Computed properties of MgZn5STe5 (P3m1)

MgZn5STe5 was derived from CdZn5STe5 (P3m1; itself made from ZnTe by substitution) by replacing Cd by Mg.

Method
We optimised the atoms and lattice with plane-wave r2SCAN in our DFT code, keeping the symmetry. We then ran the hybrid HSEsol (VASP) on the result. For comparison we relaxed it with PBEsol (our DFT code).

Computing times, on virtual CPUs of a shared Intel Xeon (Granite Rapids) server
Method | k-points | One run
r2SCAN (our DFT code) | 7×7×1 | 2.6 min on 1 CPU
PBEsol (our DFT code) | 7×7×1 | 2.3 min on 1 CPU
TASK (GPAW) | 7×7×1 | not given
HSEsol (VASP) | 4×4×1 | not given
One run is the wall time to compute the 12-atom cell from scratch, at fixed geometry with those k-points, plus any analysis of its bands, orbitals and charges, which differs between methods.

Spin-orbit coupling is left out of the properties listed below, though the crystal holds Te. The formation energy's elemental references include the S8 molecule.

Structure
Trigonal, P3m1 (No. 156), with a = 4.271 Å, c = 21.149 Å
S 1c (2/3, 1/3, 0.7036)
Zn 1c (2/3, 1/3, 0.8140), 1b (1/3, 2/3, 0.6757), 1c (2/3, 1/3, 0.5071), 1b (1/3, 2/3, 0.3383), 1c (2/3, 1/3, 0.1699)
Mg 1b (1/3, 2/3, 0.9914)
Te 1b (1/3, 2/3, 0.8592), 1b (1/3, 2/3, 0.5504), 1c (2/3, 1/3, 0.3820), 1b (1/3, 2/3, 0.2133), 1c (2/3, 1/3, 0.0451)

Stability
At 0 K, PBEsol finds no imaginary vibration at the zone centre.

Properties
Band gap (eV): r2SCAN gives 1.07, HSEsol gives 1.44, PBEsol gives 0.58
Formation energy (eV/atom): r2SCAN gives −0.658, PBEsol gives −0.485
Volume per atom (Å³): r2SCAN gives 27.85, PBEsol gives 27.24
Bulk modulus (GPa): r2SCAN gives 49, PBEsol gives 49
Harmonic-mean electron mass (m_e): r2SCAN gives 0.217, PBEsol gives 0.153

In r2SCAN the gap is direct; the valence edge is mainly Te p; the conduction edge is mainly Zn s. TASK in the program GPAW disagrees on the band gap, giving 1.89 eV.